Cubic TiWCo4 from first principles

The starting structure is that of TiCo2 (Fd-3m), with half of the Ti replaced by W in one ordered arrangement.

We optimised the atoms and lattice with plane-wave PBE in VASP, keeping the symmetry. We then ran r2SCAN (VASP) and PBEsol (GPAW) on the result. For comparison we relaxed it with the machine-learned potential MACE-MPA-0.

Computing times, on virtual CPUs of a shared server
Method | k-points | One run
PBE (VASP) | 10×10×10 | not given
PBEsol (GPAW) | 10×10×10 | 5 min on 2 CPUs
r2SCAN (VASP) | 10×10×10 | not given
MACE-MPA-0 | n/a | 4.8 s on 1 CPU
One run is the wall time to compute the 6-atom cell from scratch, at fixed geometry with those k-points, plus any analysis of its bands, orbitals and charges, which differs between methods.

A machine-learned potential finds that this structure, once disturbed, distorts and gains at least 8 meV per atom. The density of states is a broadened average over interpolated bands, and can be 20% or more from the value at the Fermi level itself. Bulk TiWCo4 was computed with parallel spins. At its relaxed geometry under PBE, the lower of two antiparallel starts ends within 15 meV per magnetic atom, so the true order is left open.

Cubic, F-43m (No. 216), with a = 6.619 Å
Ti 4c (1/4, 1/4, 1/4)
Co 16e (0.125, 0.125, 0.625)
W 4a (0, 0, 0)

Property | Method and value
Formation energy (eV/atom) | PBE gives −0.114, MACE-MPA-0 gives −0.118
Spin moment per atom (μB) | PBE gives 0.27, r2SCAN gives 1.10, PBEsol gives 0.15
Volume per atom (Å³) | PBE gives 12.08, MACE-MPA-0 gives 12.22
Bulk modulus (GPa) | MACE-MPA-0 gives 209
Density of states within 0.4 eV of E_F (states/eV per atom) | PBE gives 1.61, r2SCAN gives 1.02, PBEsol gives 1.61

It has no band gap in PBE, and the states at the Fermi level are mainly Co d.

At 0 K, MACE-MPA-0 finds no imaginary vibration in a supercell of 48 atoms.